Computed properties of Ta2NbMo3 (P4/mmm)

The starting structure is a calculated one from the Alexandria database (agm003414991).

Method
The geometry is from r2SCAN (our DFT code, 500 eV cutoff) under symmetry constraints. Values from PBEsol (our DFT code) follow a separate relaxation.

Computing times, on virtual CPUs of a shared AMD EPYC server
Method | k-points | One run
r2SCAN (our DFT code) | 12×12×4 | 43 s on 1 CPU
PBEsol (our DFT code) | 12×12×4 | 25 s on 1 CPU
LAK (VASP) | 12×12×4 | not given
r2SCAN-L (VASP) | 12×12×4 | not given
HSE06 (our DFT code) | 10×10×3 | 40 s on 4 CPUs
One run is the wall time to compute the 6-atom cell from scratch, at fixed geometry with those k-points, plus any analysis of its bands, orbitals and charges, which differs between methods.

The plasma energy is the unscreened one, from the bands' slopes on the Fermi surface, which was sampled on a fine grid of its own, and not on the k-mesh. It is not the plasmon's energy, which is shifted by transitions between bands. Among metals that have been measured, Drude fits to optical data mostly come within 10% of such values for simple and noble metals. They are up to about 40% lower for transition metals and their compounds, and lower still for strongly correlated ones. The mean over directions is a root mean square. Spin-orbit coupling can matter with Ta: in tests on metals with 5d elements, it lowered the plasma energy by 5% typically and 17% at most. The resistivity is only the part that phonons cause in a perfect, ordered crystal, by the Boltzmann equation with harmonic phonons and no thermal expansion. In tests, half of 74 compounds measured 1.1 to 2 times r2SCAN's value, or 1.2 to 2.1 times PBEsol's, in part from their defects. A quarter measured more, carbides often several times as much, and a few about a third less than was computed. Spin-orbit coupling is left out, and can matter with Ta: in tests with Ta, W, Re, Ir and Pt, leaving it out put the resistivity 4 to 36% low. The mean over directions is the inverse of the mean conductivity, and is near a polycrystal's value.

Structure
The crystal is tetragonal (P4/mmm). Its primitive cell in POSCAR format:
Ta2NbMo3
1.0
3.2158 0 0
0 3.2158 0
0 0 9.6501
Nb Mo Ta
1 3 2
Direct
0 0 0
0.5 0.5 0.5
0.5 0.5 0.1665
0.5 0.5 0.8335
0 0 0.3336
0 0 0.6664

Properties
Method | Formation energy (eV/atom) | Volume per atom (Å³) | Resistivity from phonons at 300 K (mean over directions), in μΩ cm | Drude plasma energy (mean over directions), in eV
r2SCAN | −0.178 | 16.63 | 4.99 | 7.77
PBEsol | −0.173 | 16.30 | 4.49 | 7.93

It has no band gap in r2SCAN. It has none in HSE06 either.

Stability
At 0 K, r2SCAN finds no imaginary vibration in a supercell of 192 atoms.